Relaxed structures: Co2NiSi6

Films of Co2NiSi6 with (100) faces were cut to different thicknesses. Each has the bulk's composition, and bare surfaces. Indices refer to the conventional cell of the ordered crystal (I4/mmm). On the cubic axes of the simpler crystal in which Co and Ni aren't told apart, (100) is of the type {110}. The in-plane lattice was held at the bulk's, and all atoms relaxed.

The (100) surface of Co2NiSi6 (I4/mmm), 5.6 Å film, relaxed in PBEsol:
27
Lattice="3.7659 0.001 0 -0.0005 15.9742 0 0 0 16.7683" pbc="T T F"
Co 1.886 2.441 6.331
Si 0.004 1.102 6.354
Si 0.003 3.673 6.356
Si 0.003 7.032 6.444
Ni 1.886 8.285 6.61
Si 0.003 14.547 6.567
Si 0.003 9.567 6.747
Co 1.886 13.234 6.76
Si 0.003 11.945 6.868
Co 0.003 5.306 7.878
Si 1.886 3.953 8.073
Si 1.886 6.585 8.158
Si 1.886 1.328 8.281
Ni 0.004 -0.001 8.384
Si 1.886 14.645 8.487
Si 1.887 9.388 8.61
Si 1.886 12.02 8.695
Co 0.004 10.666 8.891
Si 0.004 4.027 9.9
Co 1.887 2.739 10.008
Si 0.004 6.404 10.021
Si 0.004 1.425 10.202
Ni 1.887 7.688 10.158
Si 0.003 8.94 10.324
Si 0.004 12.299 10.412
Co 1.887 13.532 10.437
Si 0.003 14.869 10.414
